Mg2Hg2ZnSe5 (Imm2)

This crystal was modelled from Mg2Cd2ZnS5 (Imm2; itself made from CdS by substitution) by replacing S by Se, then replacing Cd by Hg.

VASP relaxed the cell in PBEsol, with PBE PAW potentials (Mg, Zn, Se, Hg), a 450 eV cutoff, Gaussian smearing of 0.02 eV. That geometry also served for the hybrid HSE06 (VASP). A copy was also relaxed with the machine-learned potential PET-MAD-S 1.6.

Computing times, on virtual CPUs of a shared Intel Xeon server
Method | k-points | One run
PBEsol (VASP) | 6×6×6 | 3.8 min on 1 CPU
r2SCAN (VASP) | 6×6×6 | 4 min on 6 CPUs
r2SCAN-L (VASP) | 6×6×6 | 2.8 min on 8 CPUs
B3LYP (VASP) | 3×3×3 | 2.6 min on 8 CPUs
HSE06 (VASP) | 3×3×3 | 3 min on 8 CPUs
PET-MAD-S 1.6 | n/a | under 1 s on 1 CPU
One run is the wall time to compute the 10-atom cell from scratch, at fixed geometry with those k-points, plus any analysis of its bands, orbitals and charges, which differs between methods.

Spin-orbit coupling is left out of the properties listed below, though the crystal holds Hg.

Orthorhombic, Imm2 (No. 44), with a = 4.218 Å, b = 4.227 Å, c = 29.665 Å
Mg 2a (0, 0, 0.9953), 2a (0, 0, 0.2011)
Se 2b (1/2, 0, 0.1520), 2b (0, 1/2, 0.2500), 2b (1/2, 0, 0.3580), 2b (0, 1/2, 0.4456), 2b (0, 1/2, 0.0441)
Zn 2a (0, 0, 0.4017)
Hg 2a (0, 0, 0.5982), 2a (0, 0, 0.8042)

Mg has 4 Se at 2.56 to 2.57 Å; Zn has 4 Se at 2.48 Å; Hg has 4 Se at 2.65 Å.

Band gap (eV): PBEsol gives 0.57, HSE06 gives 1.61
Formation energy (eV/atom): PBEsol gives −0.680, PET-MAD-S 1.6 gives −0.847
Volume per atom (Å³): PBEsol gives 26.45, PET-MAD-S 1.6 gives 26.88
Bulk modulus (GPa): PBEsol gives 52, PET-MAD-S 1.6 gives 49
Harmonic-mean electron mass (m_e): PBEsol gives 0.071
Harmonic-mean hole mass (m_e): PBEsol gives 0.20

In PBEsol the gap is direct; the valence edge is mainly Se p.

At 0 K, PBEsol finds a vibration that is very soft or unstable.